Relaxed structures: Y3Se2

Films of Y3Se2 with (11-20) faces were cut to different thicknesses. Each has the bulk's composition, and bare surfaces. The in-plane lattice was held at the bulk's, and all atoms relaxed.

The (11-20) surface of Y3Se2 (R-3m), 3.9 Å film, relaxed in r2SCAN (VASP):
10
Lattice="10.1536 -0.0004 0 -1.5321 6.658 0 0 0 14.944" pbc="T T F"
Se 8.2 0.833 6.288
Se 0.422 5.824 6.288
Y 3.176 1.707 6.824
Y 5.446 4.951 6.824
Y -0.766 3.329 6.878
Y 0 0 8.066
Y 6.212 1.622 8.121
Y 2.41 5.036 8.121
Se 1.188 2.495 8.656
Se 7.434 4.162 8.656

The (11-20) surface of Y3Se2 (R-3m), 3.9 Å film, relaxed in PBEsol (Quantum ESPRESSO):
10
Lattice="10.0064 0.0001 0 -1.5095 6.56 0 0 0 14.944" pbc="T T F"
Se 8.057 0.83 6.252
Se 0.44 5.73 6.252
Y 3.104 1.684 6.822
Y 5.393 4.876 6.822
Y -0.755 3.28 6.918
Y 0 0 8.026
Y 6.148 1.596 8.122
Y 2.349 4.964 8.122
Se 1.194 2.45 8.692
Se 7.303 4.11 8.692

The (11-20) surface of Y3Se2 (R-3m), 5.8 Å film, relaxed in r2SCAN (VASP):
15
Lattice="10.1536 -0.0004 0 -1.5321 6.658 0 0 0 16.8881" pbc="T T F"
Se 8.264 0.785 6.305
Se 0.358 5.872 6.305
Y -0.766 3.329 6.643
Y 3.199 1.652 6.714
Y 5.423 5.006 6.714
Y 0 0 8.444
Y 6.347 1.356 8.444
Se 1.178 2.598 8.444
Se 7.443 4.06 8.444
Y 2.275 5.302 8.444
Y 3.199 1.652 10.174
Y -0.766 3.329 10.245
Y 5.423 5.006 10.174
Se 8.264 0.785 10.583
Se 0.358 5.872 10.583

The (11-20) surface of Y3Se2 (R-3m), 5.8 Å film, relaxed in PBEsol (Quantum ESPRESSO):
15
Lattice="10.0064 0.0001 0 -1.5095 6.56 0 0 0 16.8881" pbc="T T F"
Se 8.136 0.76 6.301
Se 0.361 5.8 6.301
Y -0.755 3.28 6.647
Y 3.148 1.646 6.752
Y 5.349 4.914 6.752
Y 0 0 8.444
Y 6.298 1.331 8.444
Se 1.149 2.568 8.444
Se 7.348 3.992 8.444
Y 2.199 5.229 8.444
Y 3.148 1.646 10.136
Y 5.349 4.914 10.136
Y -0.755 3.28 10.241
Se 8.136 0.76 10.587
Se 0.361 5.8 10.587

The (11-20) surface of Y3Se2 (R-3m), 7.8 Å film, relaxed in r2SCAN (VASP):
20
Lattice="10.1536 -0.0004 0 -1.5321 6.658 0 0 0 18.8321" pbc="T T F"
Se 8.243 0.805 6.287
Se 0.378 5.853 6.287
Y -0.766 3.329 6.646
Y 3.221 1.632 6.703
Y 5.401 5.026 6.703
Y 0 0 8.373
Se 1.174 2.598 8.423
Se 7.447 4.06 8.423
Y 6.237 1.404 8.451
Y 2.385 5.253 8.451
Se 8.213 0.731 10.409
Y 3.151 1.924 10.382
Y 5.471 4.733 10.382
Se 0.408 5.927 10.409
Y -0.766 3.329 10.459
Y 6.167 1.697 12.129
Y 2.455 4.961 12.129
Y 0 0 12.186
Se 1.144 2.524 12.545
Se 7.477 4.134 12.545

The (11-20) surface of Y3Se2 (R-3m), 7.8 Å film, relaxed in PBEsol (Quantum ESPRESSO):
20
Lattice="10.0064 0.0001 0 -1.5095 6.56 0 0 0 18.8321" pbc="T T F"
Se 8.095 0.793 6.292
Se 0.402 5.768 6.292
Y 3.148 1.63 6.744
Y -0.755 3.28 6.681
Y 5.349 4.93 6.744
Y 0 0 8.372
Y 6.171 1.379 8.456
Se 1.158 2.571 8.455
Se 7.339 3.989 8.455
Y 2.326 5.181 8.456
Se 8.094 0.709 10.377
Y 3.081 1.901 10.376
Y 5.416 4.659 10.376
Se 0.403 5.851 10.377
Y -0.755 3.28 10.46
Y 6.104 1.65 12.088
Y 2.393 4.91 12.088
Y 0 0 12.152
Se 1.156 2.488 12.54
Se 7.341 4.072 12.54
